Crystal record: Zr3PdNi3P4 (Pm)

Zr3PdNi3P4 was modelled from Zr3PdNi3As4 (Pm) by replacing As by P.

How was it computed?
We optimised the atoms and lattice with plane-wave r2SCAN in VASP, keeping the symmetry. We then ran the hybrid HSE06 (VASP) on the result. For comparison we relaxed it with PBEsol (VASP) and the machine-learned potential PET-OMat-S.

Computing times, on virtual CPUs of a shared Intel Xeon server
Method | k-points | One run
r2SCAN (VASP) | 5×8×5 | not given
r2SCAN (GPAW) | 5×8×5 | 9.4 min on 8 CPUs
PBEsol (VASP) | 5×8×5 | not given
HSE06 (VASP) | 6×8×6 | not given
PET-OMat-S | n/a | under 1 s on 1 CPU
PBEsol+DMFT (w2dynamics) | 10×6×6 | not given
One run is the wall time to compute the 11-atom cell from scratch, at fixed geometry with those k-points, plus any analysis of its bands, orbitals and charges, which differs between methods. HSE06 (VASP) takes its exact exchange from every second k-point along each axis. DMFT's k-points and times are for primitive cells, which can have fewer atoms, and one run covers its bands and all the iterations of its loop.

The properties listed below are for a state with no moment on Ni. The formation energy's elemental references include orthorhombic P. HSE06 tends to make a metal's bands too wide and its moments too large, so a GGA is often nearer to measurement. The density of states is a broadened average over interpolated bands, and can be 20% or more from the value at the Fermi level itself.

What does the calculation predict?
Formation energy (eV/atom): r2SCAN gives −1.063, PBEsol gives −1.073, PET-OMat-S gives −1.001
Volume per atom (Å³): r2SCAN gives 15.23, PBEsol gives 14.90, PET-OMat-S gives 15.41
Bulk modulus (GPa): PET-OMat-S gives 149
Density of states within 0.4 eV of E_F (states/eV per atom): r2SCAN gives 0.32, HSE06 gives 0.18, PBEsol gives 0.37

It has no band gap in r2SCAN, and the states at the Fermi level are mainly Ni d and Zr d. It has none in HSE06 either. Dynamical mean-field theory (PBEsol+DMFT in w2dynamics; U = 8.5 eV and J = 0.93 eV on Ni d; U = 5.1 eV and J = 0.7 eV on Pd d; a static U of 2 eV on P p) describes the paramagnet at 600 K. Such results depend on U and J, and some true Mott insulators stay metals. The paramagnet is a Fermi liquid. It has a mass enhancement of 1.1 and no large unscreened d moment.

What is known of its stability?
At 0 K, PET-OMat-S finds no imaginary vibration in a supercell of 44 atoms.

Where are the atoms?
The crystal is monoclinic (Pm). Its primitive cell in POSCAR format:
Zr3PdNi3P4
1.0
6.375 0 -0.0674
0 3.7437 0
-0.2103 0 7.0217
Ni P Zr Pd
3 4 3 1
Direct
0.6067 0 0.7696
0.1278 0 0.3834
0.3289 0.5 0.884
0.7452 0 0.4731
0.2344 0 0.7002
0.6993 0.5 0.9306
0.2108 0.5 0.1987
0.994 0 0.9809
0.5008 0 0.1437
0.4533 0.5 0.5178
0.8371 0.5 0.2784